Relaxed structures: BaTiO3

In BaTiO3, one O atom in 21 was replaced by Si or Ge. All runs used one cell of 35 atoms, in which the atoms and the lattice relaxed.

Si substituting for O in BaTiO3 (R3m), 1 in 21, spin-polarized, relaxed in HSE06:
35
Lattice="-0.0395 0.0812 7.1445 8.7825 -1.7452 -2.4487 5.7765 6.6066 2.4254" pbc="T T T"
Ba 5.784 0.035 -0.099
O 3.033 -0.129 -0.032
O 8.598 0.005 0.148
O 10.291 2.423 0.125
O 7.207 2.536 0.057
Ti 5.862 3.299 1.021
Ti 8.39 -1.512 1.149
Ti 11.65 3.269 1.074
Ba 8.75 1.624 2.344
Ba 2.984 1.834 2.347
O 4.531 -0.832 2.405
O 10.264 4.009 2.445
O 7.396 4.075 2.401
O 7.247 -0.788 2.544
O 5.823 1.613 2.5
O 13.006 4.189 2.542
O 4.296 4.215 2.654
Ti 8.798 4.855 3.277
Ti 5.734 0.009 3.412
Ba 5.717 3.196 4.735
Ba 11.6 3.199 4.732
O 4.28 0.839 4.786
O 8.82 3.175 4.822
O 10.123 0.752 4.917
O 7.313 0.864 4.872
Si 7.273 5.814 4.934
O 1.424 0.965 4.959
O 2.904 3.263 4.958
Ti 2.844 1.626 5.796
Ti 8.719 1.608 5.762
Ba 14.44 4.95 7.051
Ba 8.842 4.856 7.198
O 4.396 2.553 7.307
O 11.591 4.945 7.263
O 5.655 5.003 7.369

Si substituting for O in BaTiO3 (R3m), 1 in 21, spin-polarized, relaxed in PBEsol:
35
Lattice="-0.0588 0.0435 7.0443 8.686 -1.7416 -2.4294 5.687 6.5532 2.3412" pbc="T T T"
Ba 5.724 0.033 -0.087
O 2.977 -0.113 -0.021
O 10.131 2.373 0.046
O 7.143 2.489 0.013
O 8.528 -0.021 0.087
Ti 11.528 3.214 1.026
Ti 5.777 3.284 1.013
Ti 8.319 -1.521 1.151
Ba 8.619 1.596 2.288
Ba 2.922 1.8 2.301
O 7.262 4.023 2.341
O 5.731 1.585 2.42
O 10.145 3.95 2.355
O 12.853 4.09 2.412
O 7.14 -0.819 2.483
O 4.268 4.148 2.518
Ti 8.706 4.802 3.24
Ti 5.629 0 3.399
Ba 8.554 -1.671 4.567
Ba 11.456 3.155 4.631
O 4.22 0.788 4.7
O 8.687 3.144 4.694
Ba 5.63 3.151 4.655
O 10.107 5.677 4.687
O 10.011 0.71 4.765
O 7.179 0.816 4.763
O 1.355 0.913 4.848
O 2.85 3.229 4.82
Si 7.173 5.735 4.845
Ti 2.767 1.613 5.749
Ti 8.596 1.585 5.686
O 4.289 2.488 7.146
Ba 8.704 4.783 7.089
O 11.427 4.859 7.092
O 5.583 4.941 7.191

Si substituting for O in BaTiO3 (R3m), 1 in 21, spin-polarized, relaxed in r2SCAN:
35
Lattice="-0.0472 0.0474 7.1347 8.7701 -1.7476 -2.4466 5.7584 6.6205 2.3844" pbc="T T T"
Ba 5.78 0.037 -0.091
O 3.018 -0.125 -0.026
O 7.204 2.528 0.038
O 8.6 -0.01 0.122
O 10.256 2.417 0.086
Ti 5.842 3.315 1.016
Ti 11.636 3.271 1.046
Ti 8.39 -1.521 1.155
Ba 8.723 1.622 2.331
Ba 2.963 1.826 2.336
O 4.498 -0.864 2.39
O 10.25 4.005 2.408
O 7.363 4.074 2.38
O 7.225 -0.813 2.53
O 5.803 1.597 2.474
O 12.986 4.167 2.487
O 4.301 4.204 2.594
Ti 8.789 4.867 3.262
Ti 5.707 0.002 3.42
Ba 8.648 -1.681 4.629
Ba 5.701 3.189 4.719
Ba 11.58 3.197 4.706
O 4.272 0.808 4.769
O 7.28 0.836 4.846
O 8.79 3.164 4.787
O 10.111 0.73 4.87
O 1.398 0.936 4.934
O 2.89 3.249 4.915
Si 7.258 5.803 4.907
Ti 2.822 1.624 5.798
Ti 8.697 1.6 5.752
Ba 8.806 4.842 7.176
O 11.563 4.915 7.211
O 4.364 2.523 7.265
O 5.647 4.981 7.317

Ge substituting for O in BaTiO3 (R3m), 1 in 21, spin-polarized, relaxed in HSE06:
35
Lattice="-0.0404 0.0904 7.1555 8.8041 -1.751 -2.4557 5.7887 6.6116 2.437" pbc="T T T"
Ba 5.795 0.036 -0.102
O 3.048 -0.136 -0.042
O 10.322 2.423 0.134
O 8.605 0.012 0.154
Ti 5.881 3.3 1.022
Ti 11.679 3.271 1.082
Ti 8.393 -1.507 1.151
Ba 8.772 1.624 2.349
O 4.55 -0.831 2.405
Ba 3 1.85 2.352
O 7.42 4.073 2.403
O 7.263 -0.783 2.547
O 5.837 1.618 2.506
O 10.287 4.008 2.453
O 13.023 4.201 2.557
O 4.304 4.226 2.676
Ti 8.821 4.852 3.279
Ti 5.743 0.011 3.414
Ba 5.726 3.193 4.745
Ba 11.626 3.198 4.741
O 4.288 0.843 4.786
O 8.847 3.177 4.83
O 10.143 0.751 4.932
O 7.332 0.869 4.879
Ge 7.286 5.826 4.945
O 1.426 0.977 4.974
O 2.913 3.268 4.976
Ti 2.851 1.626 5.802
Ti 8.739 1.609 5.768
Ba 14.465 4.959 7.058
O 7.18 2.633 7.209
Ba 8.873 4.858 7.214
O 4.411 2.563 7.325
O 11.617 4.957 7.281
O 5.658 5.016 7.392

Ge substituting for O in BaTiO3 (R3m), 1 in 21, spin-polarized, relaxed in PBEsol:
35
Lattice="-0.0627 0.0463 7.0525 8.701 -1.7502 -2.4377 5.6893 6.5564 2.3434" pbc="T T T"
Ba 5.73 0.033 -0.093
O 2.988 -0.12 -0.029
O 10.149 2.368 0.045
O 7.149 2.492 0.006
O 8.531 -0.018 0.088
Ti 11.544 3.212 1.024
Ti 5.788 3.284 1.009
Ti 8.321 -1.517 1.149
Ba 8.63 1.593 2.288
Ba 2.929 1.811 2.303
O 7.275 4.019 2.337
O 5.738 1.583 2.421
O 10.156 3.946 2.353
O 12.858 4.094 2.415
O 7.147 -0.821 2.481
O 4.27 4.155 2.531
Ti 8.72 4.799 3.234
Ti 5.632 -0.004 3.396
Ba 8.558 -1.674 4.56
Ba 11.469 3.147 4.63
O 4.219 0.786 4.698
Ba 5.628 3.14 4.658
O 8.703 3.136 4.695
O 10.12 5.675 4.685
O 10.021 0.699 4.772
O 7.188 0.814 4.765
O 2.851 3.23 4.831
Ge 7.172 5.738 4.845
O 1.347 0.92 4.858
Ti 8.606 1.579 5.686
Ti 2.764 1.61 5.754
Ba 8.718 4.776 7.096
O 11.437 4.859 7.096
O 4.292 2.49 7.157
O 5.578 4.945 7.205

Ge substituting for O in BaTiO3 (R3m), 1 in 21, spin-polarized, relaxed in r2SCAN:
35
Lattice="-0.0486 0.0514 7.1429 8.785 -1.7522 -2.452 5.7656 6.6251 2.3897" pbc="T T T"
Ba 5.788 0.04 -0.094
O 3.029 -0.129 -0.032
O 7.211 2.534 0.036
O 8.606 -0.006 0.125
O 10.277 2.415 0.088
Ti 5.853 3.319 1.016
Ti 11.657 3.272 1.048
Ti 8.391 -1.517 1.156
Ba 8.735 1.623 2.332
Ba 2.974 1.835 2.339
O 4.509 -0.866 2.388
O 10.264 4.003 2.41
O 7.378 4.074 2.38
O 7.234 -0.812 2.531
O 5.811 1.599 2.479
O 12.996 4.175 2.494
O 4.307 4.211 2.606
Ti 8.808 4.867 3.259
Ti 5.711 0.002 3.421
Ba 8.655 -1.68 4.625
Ba 5.706 3.183 4.727
Ba 11.597 3.195 4.71
O 4.275 0.809 4.77
O 8.81 3.161 4.793
O 10.128 0.725 4.877
O 7.295 0.837 4.851
O 1.397 0.944 4.943
O 2.895 3.253 4.925
Ge 7.263 5.81 4.912
Ti 2.822 1.624 5.804
Ti 8.714 1.596 5.755
Ba 8.826 4.84 7.186
O 11.579 4.919 7.22
O 4.371 2.529 7.278
O 5.646 4.99 7.332
